Crystal record: SnSi2S3O3 (P1)

This crystal was built from SnSi2O6 (C2; itself made from SiO2 by substitution) by replacing 50% of the O by S in an ordered pattern.

How was it computed?
VASP relaxed the cell in PBEsol, with PBE PAW potentials (O, Si, S, Sn_d), a 520 eV cutoff, Gaussian smearing of 0.02 eV. That geometry also served for the hybrid HSE06@PBE (GPAW). A copy was also relaxed with the machine-learned potential MACE-MPA-0.

Computing times, on virtual CPUs of a shared server
Method | k-points | One run
PBEsol (VASP) | 6×6×4 | not given
rSCAN (GPAW) | 6×6×4 | 21 min on 8 CPUs
HSE06@PBE (GPAW) | 3×3×2 | 4.6 min on 2 CPUs
MACE-MPA-0 | n/a | under 1 s on 1 CPU
One run is the wall time to compute the 9-atom cell from scratch, at fixed geometry with those k-points, plus any analysis of its bands, orbitals and charges, which differs between methods.

The HSE06@PBE k-mesh misses a band edge, which was reached by a step of 0.10 eV along the PBEsol bands. The formation energy's elemental references include the S8 molecule.

Where are the atoms?
Triclinic, P1 (No. 1), with a = 5.415 Å, b = 5.703 Å, c = 6.188 Å, α = 90.4°, β = 90.7°, γ = 117.5°
S (0.695, 0.920, 0.775), (0.322, 0.390, 0.116), (0.998, 0.744, 0.369)
O (0.847, 0.501, 0.915), (0.732, 0.165, 0.251), (0.425, 0.317, 0.619)
Si (0.958, 0.438, 0.145), (0.562, 0.510, 0.826)
Sn (0.462, 0.014, 0.485)

What does the calculation predict?
Method | Band gap (eV) | Formation energy (eV/atom) | Volume per atom (Å³) | Bulk modulus (GPa)
PBEsol | 1.89 | −1.387 | 18.83 | n/a
HSE06@PBE | 3.10 | n/a | n/a | n/a
MACE-MPA-0 | n/a | −1.404 | 19.20 | 33

In PBEsol the gap is indirect; the valence edge is mainly S p; the conduction edge is mainly Sn s and S p.

What is known of its stability?
At 0 K, MACE-MPA-0 finds no imaginary vibration in a supercell of 72 atoms. Its PBEsol energy of mixing from SnSi2O6 and SnSi2S6 in the C2 structure is +38 meV/atom.